Relaxed structures: HfZr2TiN4

In HfZr2TiN4, one Ti atom in 4 was replaced by Cr or W. All runs used one cell of 32 atoms, in which the atoms and the lattice relaxed.

HfZr2TiN4 (P-6m2), relaxed in vdW-DF3-opt1 (Quantum ESPRESSO):
{"group": "P-6m2", "cell": {"a": 3.104, "c": 10.722}, "sites": [["Hf", "1a", 0, 0, 0], ["N", "2i", "2/3", "1/3", 0.1256], ["N", "2i", "2/3", "1/3", 0.3834], ["Ti", "1b", 0, 0, 0.5], ["Zr", "2h", "1/3", "2/3", 0.2558]]}

HfZr2TiN4 (P-6m2), relaxed in r2SCAN+rVV10 (our DFT code):
{"group": "P-6m2", "cell": {"a": 3.111, "c": 10.747}, "sites": [["Hf", "1a", 0, 0, 0], ["N", "2i", "2/3", "1/3", 0.1255], ["N", "2i", "2/3", "1/3", 0.3832], ["Ti", "1b", 0, 0, 0.5], ["Zr", "2h", "1/3", "2/3", 0.2556]]}

HfZr2TiN4 (P-6m2), relaxed in HSE06 (our DFT code):
{"group": "P-6m2", "cell": {"a": 3.107, "c": 10.696}, "sites": [["Hf", "1a", 0, 0, 0], ["N", "2i", "2/3", "1/3", 0.1263], ["N", "2i", "2/3", "1/3", 0.3834], ["Ti", "1b", 0, 0, 0.5], ["Zr", "2h", "1/3", "2/3", 0.256]]}

Cr substituting for Ti in HfZr2TiN4 (P-6m2), 1 in 4, spin-polarized, relaxed in r2SCAN (our DFT code) (doubtful: the cells may be in different spin or electronic states, so their differences needn't come from the stated change):
{"group": "P-6m2", "cell": {"a": 6.223, "c": 10.799}, "sites": [["Cr", "1b", 0, 0, 0.5], ["Hf", "1a", 0, 0, 0], ["Hf", "3j", 0.0004, 0.5002, 0], ["N", "2h", "1/3", "2/3", 0.125], ["N", "2h", "1/3", "2/3", 0.3836], ["N", "6n", 0.3322, 0.1661, 0.3834], ["N", "6n", 0.3338, 0.1669, 0.1252], ["Ti", "3k", 0.5001, 0.0003, 0.5], ["Zr", "2i", "2/3", "1/3", 0.2553], ["Zr", "6n", 0.1663, 0.3326, 0.2556]]}

Cr substituting for Ti in HfZr2TiN4 (P-6m2), 1 in 4, spin-polarized, relaxed in PBEsol (our DFT code):
{"group": "P-6m2", "cell": {"a": 6.176, "c": 10.678}, "sites": [["Cr", "1b", 0, 0, 0.5], ["Hf", "1a", 0, 0, 0], ["Hf", "3j", 0.0003, 0.5002, 0], ["N", "2h", "1/3", "2/3", 0.1256], ["N", "2h", "1/3", "2/3", 0.3842], ["N", "6n", 0.3303, 0.1651, 0.3845], ["N", "6n", 0.3339, 0.1669, 0.126], ["Ti", "3k", 0.5001, 0.0002, 0.5], ["Zr", "2i", "2/3", "1/3", 0.2555], ["Zr", "6n", 0.1664, 0.3327, 0.2561]]}

Cr substituting for Ti in HfZr2TiN4 (P-6m2), 1 in 4, spin-polarized, relaxed in r2SCAN+rVV10 (our DFT code) (doubtful: the cells may be in different spin or electronic states, so their differences needn't come from the stated change):
{"group": "P-6m2", "cell": {"a": 6.21, "c": 10.772}, "sites": [["Cr", "1b", 0, 0, 0.5], ["Hf", "1a", 0, 0, 0], ["Hf", "3j", 0.0004, 0.5002, 0], ["N", "2h", "1/3", "2/3", 0.125], ["N", "2h", "1/3", "2/3", 0.3837], ["N", "6n", 0.332, 0.166, 0.3836], ["N", "6n", 0.3338, 0.1669, 0.1252], ["Ti", "3k", 0.5002, 0.0004, 0.5], ["Zr", "2i", "2/3", "1/3", 0.2553], ["Zr", "6n", 0.1663, 0.3326, 0.2556]]}

Cr substituting for Ti in HfZr2TiN4 (P-6m2), 1 in 4, spin-polarized, relaxed in HSE06 (our DFT code) (doubtful: the cells may be in different spin or electronic states, so their differences needn't come from the stated change):
{"group": "P-6m2", "cell": {"a": 6.205, "c": 10.742}, "sites": [["Cr", "1b", 0, 0, 0.5], ["Hf", "1a", 0, 0, 0], ["Hf", "3j", 0.0005, 0.5002, 0], ["N", "2h", "1/3", "2/3", 0.1256], ["N", "2h", "1/3", "2/3", 0.3837], ["N", "6n", 0.3323, 0.1662, 0.3834], ["N", "6n", 0.3338, 0.1669, 0.1258], ["Ti", "3k", 0.0001, 0.5001, 0.5], ["Zr", "2i", "2/3", "1/3", 0.2552], ["Zr", "6n", 0.1663, 0.3326, 0.2557]]}

W substituting for Ti in HfZr2TiN4 (P-6m2), 1 in 4, relaxed in r2SCAN (our DFT code):
{"group": "P-6m2", "cell": {"a": 6.218, "c": 10.825}, "sites": [["Hf", "1a", 0, 0, 0], ["Hf", "3j", 0.5002, 0.0004, 0], ["N", "2h", "1/3", "2/3", 0.1245], ["N", "2h", "1/3", "2/3", 0.3826], ["N", "6n", 0.3288, 0.1644, 0.3835], ["N", "6n", 0.3342, 0.1671, 0.125], ["Ti", "3k", 0.0045, 0.5023, 0.5], ["W", "1b", 0, 0, 0.5], ["Zr", "2i", "2/3", "1/3", 0.2551], ["Zr", "6n", 0.1673, 0.3346, 0.2532]]}

W substituting for Ti in HfZr2TiN4 (P-6m2), 1 in 4, relaxed in PBEsol (our DFT code):
{"group": "P-6m2", "cell": {"a": 6.18, "c": 10.733}, "sites": [["Hf", "1a", 0, 0, 0], ["Hf", "3j", 0.5002, 0.0003, 0], ["N", "2h", "1/3", "2/3", 0.125], ["N", "2h", "1/3", "2/3", 0.383], ["N", "6n", 0.3292, 0.1646, 0.3839], ["N", "6n", 0.3343, 0.1671, 0.1256], ["Ti", "3k", 0.0043, 0.5022, 0.5], ["W", "1b", 0, 0, 0.5], ["Zr", "2i", "2/3", "1/3", 0.2555], ["Zr", "6n", 0.1672, 0.3344, 0.2534]]}

W substituting for Ti in HfZr2TiN4 (P-6m2), 1 in 4, relaxed in vdW-DF3-opt1 (Quantum ESPRESSO):
{"group": "P-6m2", "cell": {"a": 6.192, "c": 10.782}, "sites": [["Hf", "1a", 0, 0, 0], ["Hf", "3j", 0.5001, 0.0003, 0], ["N", "2h", "1/3", "2/3", 0.1246], ["N", "2h", "1/3", "2/3", 0.3829], ["N", "6n", 0.33, 0.165, 0.3837], ["N", "6n", 0.3343, 0.1671, 0.1251], ["Ti", "3k", 0.0042, 0.5021, 0.5], ["W", "1b", 0, 0, 0.5], ["Zr", "2i", "2/3", "1/3", 0.2551], ["Zr", "6n", 0.1672, 0.3344, 0.2533]]}

W substituting for Ti in HfZr2TiN4 (P-6m2), 1 in 4, relaxed in r2SCAN+rVV10 (our DFT code):
{"group": "P-6m2", "cell": {"a": 6.205, "c": 10.803}, "sites": [["Hf", "1a", 0, 0, 0], ["Hf", "3j", 0.5001, 0.0003, 0], ["N", "2h", "1/3", "2/3", 0.1245], ["N", "2h", "1/3", "2/3", 0.3827], ["N", "6n", 0.3291, 0.1645, 0.3836], ["N", "6n", 0.3342, 0.1671, 0.125], ["Ti", "3k", 0.0046, 0.5023, 0.5], ["W", "1b", 0, 0, 0.5], ["Zr", "2i", "2/3", "1/3", 0.2551], ["Zr", "6n", 0.1672, 0.3345, 0.2532]]}

W substituting for Ti in HfZr2TiN4 (P-6m2), 1 in 4, relaxed in HSE06 (our DFT code):
{"group": "P-6m2", "cell": {"a": 6.199, "c": 10.748}, "sites": [["Hf", "1a", 0, 0, 0], ["Hf", "3j", 0.5002, 0.0004, 0], ["N", "2h", "1/3", "2/3", 0.1252], ["N", "2h", "1/3", "2/3", 0.3829], ["N", "6n", 0.3295, 0.1647, 0.3836], ["N", "6n", 0.334, 0.167, 0.1258], ["Ti", "3k", 0.004, 0.502, 0.5], ["W", "1b", 0, 0, 0.5], ["Zr", "2i", "2/3", "1/3", 0.2553], ["Zr", "6n", 0.1673, 0.3347, 0.2535]]}
